Crystal record: Tl2WCl4Br2 (C2/m)

The starting structure is a calculated one from the Alexandria database (agm004565327).

The geometry is from PBEsol (our DFT code, 420 eV cutoff) under symmetry constraints. Single-point runs followed with the hybrid HSEsol (our DFT code). Values from the machine-learned potential PET-OMat-S and r2SCAN (our DFT code) follow a separate relaxation.

Computing times, on virtual CPUs of a shared AMD EPYC server
Method | k-points | One run
PBEsol (our DFT code) | 6×6×6 | 58 s on 1 CPU
r2SCAN (our DFT code) | 6×6×6 | 58 s on 1 CPU
MS0 (VASP) | 6×6×6 | not given
HSE06 (our DFT code) | 6×6×6 | 2.1 min on 8 CPUs
HSEsol (our DFT code) | 6×6×6 | 1.8 min on 8 CPUs
PET-OMat-S | n/a | under 1 s on 1 CPU
One run is the wall time to compute the 9-atom cell from scratch, at fixed geometry with those k-points, plus any analysis of its bands, orbitals and charges, which differs between methods.

The formation energy's elemental references include the Br2 molecule. HSEsol tends to make a metal's bands too wide and its moments too large, so a GGA is often nearer to measurement. HSEsol is HSE06's screened hybrid on PBEsol in place of PBE. The density of states is a broadened average over interpolated bands, and can be 20% or more from the value at the Fermi level itself. The k-mesh alone can make changes of about 3% in the density of states, so its trend here is hardly resolved. A review of the runs doubts the density of states and band gap from HSEsol (our DFT code), as the run may have ended in a false, metastable or unconverged electronic or spin state.

Property | PBEsol | HSEsol | PET-OMat-S | r2SCAN
Formation energy (eV/atom) | −0.860 | n/a | −1.021 | −1.003
Volume per atom (Å³) | 26.61 | n/a | 30.93 | 28.03
Density of states at E_F (states/eV per atom) | 1.06 | 0.71 | n/a | 1.15
Highest phonon at Γ (cm⁻¹) | 339 | n/a | 318 | 341

It has no band gap in PBEsol, and the states at the Fermi level are mainly W d. It has none in HSEsol either.

At 0 K, PBEsol finds a vibration that is very soft or unstable.

data_Tl2WCl4Br2
_symmetry_space_group_name_H-M 'C2/m'
_symmetry_Int_Tables_number 12
_cell_length_a 12.222
_cell_length_b 6.87
_cell_length_c 6.883
_cell_angle_alpha 90
_cell_angle_beta 124.03
_cell_angle_gamma 90
loop_
_atom_site_label
_atom_site_fract_x
_atom_site_fract_y
_atom_site_fract_z
Cl1 0.0117 0.2412 0.2521
Br1 0.247 0 0.2218
W1 0 0 0
Tl1 0.2501 0 0.7312